Tetragonal Ba3Mg2Zn from first principles

The starting structure is a calculated one from the Alexandria database (agm005783361).

How was it computed?
r2SCAN: meta-GGA DFT (our DFT code), gave the structure
HSE06: hybrid DFT (our DFT code), relaxed for itself

Computing times, on virtual CPUs of a shared AMD EPYC server
Method | k-points | One run
r2SCAN (our DFT code) | 10×10×3 | 40 s on 1 CPU
r2SCAN+D4 (our DFT code) | 10×10×3 | 31 s on 1 CPU
HSE06 (our DFT code) | 8×8×3 | 41 s on 6 CPUs
HISS+SOC (our DFT code) | 8×8×3 | 1.9 min on 16 CPUs
One run is the wall time to compute the 6-atom cell from scratch, at fixed geometry with those k-points, plus any analysis of its bands, orbitals and charges, which differs between methods.

The plasma energy is the unscreened one, from the bands' slopes on the Fermi surface, which was sampled on a fine grid of its own, and not on the k-mesh. It is not the plasmon's energy, which is shifted by transitions between bands. Among metals that have been measured, Drude fits to optical data mostly come within 10% of such values for simple and noble metals. They are up to about 40% lower for transition metals and their compounds, and lower still for strongly correlated ones. The mean over directions is a root mean square. The product ρλ of resistivity and mean free path follows from the Fermi surface alone, which was sampled on a fine grid of its own, and not on the k-mesh. It assumes one mean free path λ for all electrons, and gives neither ρ nor λ by itself. The smaller it is, the less resistivity a thin film's or wire's surfaces add. As a guide to real films it is rough: among metals that have been measured, fits to resistivity against thickness match it for some, and are larger for most, at times tenfold. The mean over directions is a harmonic one. HSE06 tends to make a metal's bands too wide and its moments too large, so a GGA is often nearer to measurement.

Where are the atoms?
The crystal is tetragonal (P4/mmm). Its primitive cell in JSON:
{"lattice_angstrom": [[4.2531, 0.0, 0.0], [0.0, 4.2531, 0.0], [0.0, 0.0, 12.9648]], "species": ["Mg", "Mg", "Zn", "Ba", "Ba", "Ba"], "fractional": [[0.5, 0.5, 0.1729], [0.5, 0.5, 0.8271], [0.5, 0.5, 0.5], [0.0, 0.0, 0.0], [0.0, 0.0, 0.3503], [0.0, 0.0, 0.6497]]}

What does the calculation predict?
Formation energy (eV/atom): r2SCAN gives −0.082, HSE06 gives −0.090
Volume per atom (Å³): r2SCAN gives 39.09, HSE06 gives 39.58
Drude plasma energy (mean over directions), in eV: r2SCAN gives 3.89
Resistivity times mean free path, ρλ (mean over directions), in 10⁻¹⁶ Ω m²: r2SCAN gives 18.3

It has no band gap in r2SCAN. It has none in HSE06 or HISS+SOC either. Local-orbital AM05 in the program SIESTA disagrees on the volume per atom, giving 35.49 Å³.

What is known of its stability?
At 0 K, PBEsol in our DFT code finds an imaginary vibration in a supercell of 432 atoms, which may only come from too few k-points, though HSE06 finds no imaginary vibration at the zone centre.